Crystal record: AgHBrI (Pm)

This crystal was modelled from KHBrI (Pm) by replacing K by Cs, then replacing Cs by Ag.

We optimised the atoms and lattice with plane-wave r2SCAN in our DFT code, keeping the symmetry. We then ran the hybrid HSE06 (Quantum ESPRESSO) on the result. For comparison we relaxed it with PBEsol (VASP).

Computing times, on virtual CPUs of a shared AMD EPYC server
Method | k-points | One run
r2SCAN (our DFT code) | 7×8×7 | 70 s on 1 CPU
PBEsol (VASP) | 7×8×7 | not given
SCAN (GPAW) | 7×8×7 | not given
MS0 (VASP) | 7×8×7 | not given
HSE06 (Quantum ESPRESSO) | 4×5×4 | not given
DD-RSH-CAM (VASP) | 4×5×4 | not given
One run is the wall time to compute the 4-atom cell from scratch, at fixed geometry with those k-points, plus any analysis of its bands, orbitals and charges, which differs between methods. One run of DD-RSH-CAM (VASP) leaves out the run for its permittivity.

The cell's proportions changed by 74% as it relaxed. A machine-learned potential finds that this structure, once disturbed, distorts and gains at least 70 meV per atom. The HSE06 k-mesh misses a band edge, which was reached by a step of 0.30 eV along the r2SCAN bands. Spin-orbit coupling is left out of the properties listed below, though the crystal holds I. The formation energy's elemental references include the Br2 molecule and the I2 molecule.

The crystal is monoclinic (Pm). Its primitive cell in POSCAR format:
AgHBrI
1.0
4.1468 0 0.1944
0 4.0821 0
-1.1311 0 6.8757
H Ag Br I
1 1 1 1
Direct
0.8081 0.5 0.465
0.0197 0 0.0204
0.0441 0.5 0.6357
0.5426 0.5 0.1134

Method | Band gap (eV) | Formation energy (eV/atom) | Volume per atom (Å³) | Harmonic-mean electron mass (m_e)
r2SCAN | 1.01 | −0.295 | 29.32 | 0.400
HSE06 | 1.53 | n/a | n/a | n/a
PBEsol | 0.57 | −0.254 | 26.48 | 0.372

In r2SCAN the gap is indirect; the valence edge is mainly I p and Ag d; the conduction edge is mainly Ag s. The hybrid DD-RSH-CAM in the program VASP disagrees on the band gap, giving 2.86 eV. MS0 in the program VASP disagrees on the volume per atom, giving 31.41 Å³.

At 0 K, r2SCAN finds a vibration that is very soft or unstable.